Relaxed structures: Pb3Sn3S5Se

The amount of Li in Pb3Sn3S5Se was varied, by putting it in place of one Sn atom (next to 4 S and 2 Se) in cells of 36 and 24 atoms. In each cell the atoms and the lattice relaxed.

Li substituting for Sn (next to 4 S and 2 Se) in Pb3Sn3S5Se (Cm), 11.1% Li, relaxed in r2SCAN:
36
Lattice="-6.9339 -6.2607 0.0639 -6.9339 6.2607 0.0639 5.1414 0 -10.7533" pbc="T T T"
Pb -1.822 -6.2 -10.65
Pb -1.822 -2.148 -10.65
Pb -1.754 2.087 -10.604
S 0.151 0.049 -9.755
S -6.783 -2.136 -9.691
S -6.804 2.087 -9.702
Sn 1.917 2.087 -8.871
Sn -4.981 -0.029 -8.743
Sn -4.981 4.202 -8.743
S -3.062 -2.034 -7.981
S -3.062 6.208 -7.981
S -3.132 2.087 -7.92
Pb -8.121 -2.072 -6.977
Pb -1.187 -0.015 -7.041
Pb -8.112 2.087 -7.016
S -6.086 0.001 -6.354
S -6.086 4.173 -6.354
S -6.057 -4.174 -6.276
Sn -4.38 -6.186 -5.315
Sn -4.38 -2.161 -5.315
Sn -4.183 2.087 -5.28
S -2.555 -4.174 -4.452
S -2.492 0.139 -4.426
S -2.492 4.035 -4.426
Sn -0.729 -2 -3.522
Sn -7.662 -0.086 -3.459
Li -0.909 2.087 -3.364
Se -5.754 -2.114 -2.759
Se 1.18 0.027 -2.823
Se -5.791 2.087 -2.733
Pb -3.801 -4.174 -1.727
Pb -10.666 -2.103 -1.675
Pb -3.732 0.016 -1.739
S -1.78 -2.079 -1.107
S -8.713 -0.008 -1.043
S -8.738 -4.174 -0.915

Li substituting for Sn (next to 4 S and 2 Se) in Pb3Sn3S5Se (Cm), 11.1% Li, relaxed in PBEsol:
36
Lattice="-6.8324 -6.1788 0.0429 -6.8324 6.1788 0.0429 5.0351 0 -10.5886" pbc="T T T"
Pb -1.809 -6.139 -10.523
Pb -1.809 -2.099 -10.523
Pb -1.763 2.06 -10.476
S -6.697 -2.051 -9.588
S 0.135 -0.009 -9.631
S -6.685 2.06 -9.586
Sn -4.913 -4.119 -8.72
Sn -4.92 -0.024 -8.692
Sn -4.92 4.143 -8.692
S -3.075 -2.026 -7.874
S -3.089 2.06 -7.865
S -3.075 6.145 -7.874
Pb -1.159 0.013 -6.96
Pb -8.016 2.06 -6.96
Pb -7.991 -2.073 -6.917
S -6.036 -4.119 -6.183
S -6.046 0.02 -6.177
S -6.046 4.1 -6.177
Sn -4.312 -6.152 -5.272
Sn -4.312 -2.087 -5.272
Sn -4.208 2.06 -5.254
S -2.479 -4.119 -4.393
S -2.476 0.074 -4.388
S -2.476 4.045 -4.388
Sn -0.735 -1.984 -3.511
Sn -7.568 -0.075 -3.468
Li -0.845 2.06 -3.351
Se 1.129 0.037 -2.77
Se -5.703 -2.097 -2.727
Se -5.699 2.06 -2.729
Pb -3.746 -4.119 -1.726
Pb -10.522 -2.07 -1.685
Pb -3.689 0.01 -1.728
S -8.643 -4.119 -0.908
S -8.621 0.011 -0.929
S -8.621 4.108 -0.929

Li substituting for Sn (next to 4 S and 2 Se) in Pb3Sn3S5Se (Cm), 16.7% Li, relaxed in r2SCAN:
24
Lattice="6.8983 -2.1355 -0.0454 0.0422 -8.4017 0.0131 -1.8142 2.1267 -10.6732" pbc="T T T"
Pb 5.11 -4.202 -10.651
Pb 5.085 -0.076 -10.684
S 0.075 -0.03 -9.752
S 0.064 -4.036 -9.707
Sn 2.094 -6.326 -8.762
Sn 1.859 -2.133 -8.834
S 3.833 -8.27 -8.036
S 3.753 -4.241 -7.899
Pb -1.102 0.002 -7.056
Pb -1.124 -4.194 -7.001
S 0.888 -6.28 -6.43
S 0.788 -1.972 -6.331
Sn 2.556 -0.131 -5.373
Sn 2.733 -4.262 -5.283
S 4.288 -2.207 -4.53
S 4.416 -6.026 -4.435
Sn 6.308 -8.515 -3.555
Li 6.052 -4.293 -3.386
Se 1.089 -0.022 -2.855
Se 1.126 -4.229 -2.799
Pb 3.213 -6.289 -1.809
Pb 3.221 -2.18 -1.776
S 5.179 -8.464 -1.204
S 5.053 -4.157 -1.051

Li substituting for Sn (next to 4 S and 2 Se) in Pb3Sn3S5Se (Cm), 16.7% Li, relaxed in PBEsol:
24
Lattice="6.8206 -2.0403 -0.0313 -0.0059 -8.1808 0.0075 -1.808 2.0536 -10.5289" pbc="T T T"
Pb 4.998 -4.041 -10.533
Pb -1.801 2.027 -10.502
S 0.12 -4.079 -9.619
S 0.128 0.011 -9.601
Sn 1.902 -6.125 -8.731
Sn 1.906 -2.047 -8.731
S 3.73 -4.069 -7.892
S 3.735 0.006 -7.874
Pb -1.178 -4.064 -6.951
Pb -1.153 -0.018 -6.945
S 0.778 -6.111 -6.216
S 0.791 -2.055 -6.199
Sn 2.575 -4.068 -5.257
Sn 2.515 -0.017 -5.294
S 4.361 -6.068 -4.419
S 4.354 -2.09 -4.401
Sn 6.093 -8.185 -3.533
Li 5.971 -4.088 -3.387
Se 1.095 -4.046 -2.791
Se 1.101 -0.037 -2.756
Pb 3.101 -6.1 -1.789
Pb 3.126 -2.073 -1.764
S 5.027 -8.183 -1.012
S 5.011 -4.075 -0.977
